Crystal record: Ba2Pd4BiAs3 (I4mm)

This crystal was built from BaPd2As2 (P4/mmm) by replacing 25% of the As by Bi in an ordered pattern.

How was it computed?
We optimised the atoms and lattice with plane-wave r2SCAN in VASP, keeping the symmetry. We then ran rVV10 (VASP) on the result. For comparison we relaxed it with PBEsol (GPAW) and the machine-learned potential SevenNet-0.

Computing times, on virtual CPUs of a shared Intel Xeon server
Method | k-points | One run
r2SCAN (VASP) | 6×6×6 | not given
PBEsol (GPAW) | 6×6×6 | 2.7 min on 4 CPUs
rVV10 (VASP) | 6×6×6 | not given
SevenNet-0 | n/a | under 1 s on 1 CPU
One run is the wall time to compute the 10-atom cell from scratch, at fixed geometry with those k-points, plus any analysis of its bands, orbitals and charges, which differs between methods.

The density of states is a broadened average over interpolated bands, and can be 20% or more from the value at the Fermi level itself.

Where are the atoms?
data_Ba2Pd4BiAs3
_symmetry_space_group_name_H-M 'I4mm'
_symmetry_Int_Tables_number 107
_cell_length_a 6.28
_cell_length_b 6.28
_cell_length_c 12.071
_cell_angle_alpha 90
_cell_angle_beta 90
_cell_angle_gamma 90
loop_
_atom_site_label
_atom_site_fract_x
_atom_site_fract_y
_atom_site_fract_z
Bi1 0 0 0.3762
As1 0 0 0.8559
As2 0 0 0.1363
As3 0 0 0.6374
Pd1 0.2542 0.2542 0.2423
Ba1 0 0.5 0.0125

What does the calculation predict?
Method | Formation energy (eV/atom) | Volume per atom (Å³) | Bulk modulus (GPa) | Density of states within 0.4 eV of E_F (states/eV per atom)
r2SCAN | −0.767 | 23.80 | n/a | 0.51
PBEsol | −0.673 | 22.78 | n/a | 0.54
SevenNet-0 | −0.715 | 25.00 | 35 | n/a
rVV10 | n/a | n/a | n/a | 0.58

It has no band gap in r2SCAN, and the states at the Fermi level are mainly Pd d.

What is known of its stability?
At 0 K, SevenNet-0 finds a vibration that is very soft or unstable. Its r2SCAN energy of mixing from BaPd2As2 and BaPd2Bi2 in the P4/mmm structure is +20 meV/atom.